Relaxed structures: MgHgSn2As4

In MgHgSn2As4, every Sn atom was replaced by Ge or Pb. Each began in the structure of MgHgSn2As4, and the atoms and the lattice relaxed within its symmetry.

MgHgSn2As4 (I-4), relaxed in PBEsol (VASP):
{"group": "I-4", "cell": {"a": 6.104, "c": 11.966}, "sites": [["As", "8g", 0.2478, 0.2504, 0.1239], ["Hg", "2d", 0, 0.5, 0.75], ["Mg", "2a", 0, 0, 0], ["Sn", "2b", 0, 0, 0.5], ["Sn", "2c", 0, 0.5, 0.25]]}

MgHgSn2As4 (I-4), relaxed in GAM (VASP):
{"group": "I-4", "cell": {"a": 6.288, "c": 12.3}, "sites": [["As", "8g", 0.2442, 0.2547, 0.1224], ["Hg", "2d", 0, 0.5, 0.75], ["Mg", "2a", 0, 0, 0], ["Sn", "2b", 0, 0, 0.5], ["Sn", "2c", 0, 0.5, 0.25]]}

MgHgSn2As4 (I-4), relaxed in r2SCAN50 (VASP):
{"group": "I-4", "cell": {"a": 6.031, "c": 11.786}, "sites": [["As", "8g", 0.2452, 0.747, 0.3765], ["Hg", "2d", 0, 0.5, 0.75], ["Mg", "2a", 0, 0, 0], ["Sn", "2b", 0, 0, 0.5], ["Sn", "2c", 0, 0.5, 0.25]]}

MgHgSn2As4 (I-4), relaxed in HSE06 (VASP):
{"group": "I-4", "cell": {"a": 6.112, "c": 11.969}, "sites": [["As", "8g", 0.2467, 0.2531, 0.1234], ["Hg", "2d", 0, 0.5, 0.75], ["Mg", "2a", 0, 0, 0], ["Sn", "2b", 0, 0, 0.5], ["Sn", "2c", 0, 0.5, 0.25]]}

MgHgSn2As4 (I-4), relaxed in WC (SIESTA):
{"group": "I-4", "cell": {"a": 6.144, "c": 12.072}, "sites": [["As", "8g", 0.2477, 0.2499, 0.1239], ["Hg", "2d", 0, 0.5, 0.75], ["Mg", "2a", 0, 0, 0], ["Sn", "2b", 0, 0, 0.5], ["Sn", "2c", 0, 0.5, 0.25]]}

MgHgGe2As4 (I-4), relaxed in PBEsol (VASP):
{"group": "I-4", "cell": {"a": 5.953, "c": 11.239}, "sites": [["As", "8g", 0.2252, 0.7474, 0.3765], ["Ge", "2b", 0, 0, 0.5], ["Ge", "2c", 0, 0.5, 0.25], ["Hg", "2d", 0, 0.5, 0.75], ["Mg", "2a", 0, 0, 0]]}

MgHgGe2As4 (I-4), relaxed in GAM (VASP):
{"group": "I-4", "cell": {"a": 6.114, "c": 11.562}, "sites": [["As", "8g", 0.2221, 0.7442, 0.3778], ["Ge", "2b", 0, 0, 0.5], ["Ge", "2c", 0, 0.5, 0.25], ["Hg", "2d", 0, 0.5, 0.75], ["Mg", "2a", 0, 0, 0]]}

MgHgPb2As4 (I-4), relaxed in PBEsol (VASP):
{"group": "I-4", "cell": {"a": 6.17, "c": 12.343}, "sites": [["As", "8g", 0.2375, 0.7512, 0.8757], ["Hg", "2d", 0, 0.5, 0.75], ["Mg", "2a", 0, 0, 0], ["Pb", "2b", 0, 0, 0.5], ["Pb", "2c", 0, 0.5, 0.25]]}

MgHgPb2As4 (I-4), relaxed in GAM (VASP):
{"group": "I-4", "cell": {"a": 6.387, "c": 12.751}, "sites": [["As", "8g", 0.2396, 0.7551, 0.8772], ["Hg", "2d", 0, 0.5, 0.75], ["Mg", "2a", 0, 0, 0], ["Pb", "2b", 0, 0, 0.5], ["Pb", "2c", 0, 0.5, 0.25]]}

MgHgPb2As4 (I-4), relaxed in HSE06 (VASP):
{"group": "I-4", "cell": {"a": 6.184, "c": 12.333}, "sites": [["As", "8g", 0.2409, 0.7524, 0.8761], ["Hg", "2d", 0, 0.5, 0.75], ["Mg", "2a", 0, 0, 0], ["Pb", "2b", 0, 0, 0.5], ["Pb", "2c", 0, 0.5, 0.25]]}

MgHgPb2As4 (I-4), relaxed in WC (SIESTA):
{"group": "I-4", "cell": {"a": 6.209, "c": 12.482}, "sites": [["As", "8g", 0.2369, 0.7515, 0.8757], ["Hg", "2d", 0, 0.5, 0.75], ["Mg", "2a", 0, 0, 0], ["Pb", "2b", 0, 0, 0.5], ["Pb", "2c", 0, 0.5, 0.25]]}

MgHgPb2As4 (I-4), held on the lattice of MgHgSn2As4, relaxed in r2SCAN (VASP):
{"group": "I-4", "cell": {"a": 6.12, "c": 11.983}, "sites": [["As", "8g", 0.2378, 0.7535, 0.8767], ["Hg", "2d", 0, 0.5, 0.75], ["Mg", "2a", 0, 0, 0], ["Pb", "2b", 0, 0, 0.5], ["Pb", "2c", 0, 0.5, 0.25]]}

MgHgPb2As4 (I-4), held on the lattice of MgHgSn2As4, relaxed in PBEsol (VASP):
{"group": "I-4", "cell": {"a": 6.104, "c": 11.966}, "sites": [["As", "8g", 0.2369, 0.7522, 0.8762], ["Hg", "2d", 0, 0.5, 0.75], ["Mg", "2a", 0, 0, 0], ["Pb", "2b", 0, 0, 0.5], ["Pb", "2c", 0, 0.5, 0.25]]}

MgHgPb2As4 (I-4), held on the lattice of MgHgSn2As4, relaxed in GAM (VASP):
{"group": "I-4", "cell": {"a": 6.288, "c": 12.301}, "sites": [["As", "8g", 0.2387, 0.7555, 0.8775], ["Hg", "2d", 0, 0.5, 0.75], ["Mg", "2a", 0, 0, 0], ["Pb", "2b", 0, 0, 0.5], ["Pb", "2c", 0, 0.5, 0.25]]}

MgHgPb2As4 (I-4), held on the lattice of MgHgSn2As4, relaxed in HSE06 (VASP):
{"group": "I-4", "cell": {"a": 6.112, "c": 11.969}, "sites": [["As", "8g", 0.2401, 0.7531, 0.8765], ["Hg", "2d", 0, 0.5, 0.75], ["Mg", "2a", 0, 0, 0], ["Pb", "2b", 0, 0, 0.5], ["Pb", "2c", 0, 0.5, 0.25]]}
